Monoclinic YAl3P3N from first principles

YAl3P3N was modelled from InAl3N4 (Cm; itself made from AlN by substitution) by replacing In by Y, then replacing 75% of the N by P in an ordered pattern.

The geometry is from PBE (GPAW, 850 eV cutoff) under symmetry constraints. Single-point runs followed with SCAN (VASP). Values from the machine-learned potential MACE-MPA-0 follow a separate relaxation.

Computing times, on virtual CPUs of a shared server
Method | k-points | One run
PBE (GPAW) | 8×5×8 | 3.9 min on 8 CPUs
SCAN (VASP) | 8×5×8 | not given
MACE-MPA-0 | n/a | under 1 s on 1 CPU
One run is the wall time to compute the 8-atom cell from scratch, at fixed geometry with those k-points, plus any analysis of its bands, orbitals and charges, which differs between methods.

The formation energy's elemental references include orthorhombic P. In PBE, the conduction edge lies off the points of symmetry and was only roughly located, which at times puts the electron mass 10% or more off.

data_YAl3P3N
_symmetry_space_group_name_H-M 'Cm'
_symmetry_Int_Tables_number 8
_cell_length_a 13.447
_cell_length_b 3.948
_cell_length_c 6.721
_cell_angle_alpha 90
_cell_angle_beta 117
_cell_angle_gamma 90
loop_
_atom_site_label
_atom_site_fract_x
_atom_site_fract_y
_atom_site_fract_z
P1 0.5424 0 0.2035
P2 0.2937 0 0.5929
P3 0.0639 0 0.7325
N1 0.8228 0 0.1882
Al1 0.753 0 0.3781
Al2 0.9835 0 0.3374
Al3 0.4891 0 0.8059
Y1 0.2917 0 0.0015

Band gap (eV): PBE gives 1.24, SCAN gives 1.52
Formation energy (eV/atom): PBE gives −0.873, MACE-MPA-0 gives −0.873
Volume per atom (Å³): PBE gives 19.87, MACE-MPA-0 gives 19.82
Bulk modulus (GPa): MACE-MPA-0 gives 84
Harmonic-mean electron mass (m_e): PBE gives 0.489, SCAN gives 0.476

In PBE the gap is indirect; the valence edge is mainly P p; the conduction edge is mainly Y d.

At 0 K, MACE-MPA-0 finds no imaginary vibration in a supercell of 32 atoms. Its PBE energy of mixing from YAl3N4 and YAl3P4 in the Cm structure is −81 meV/atom.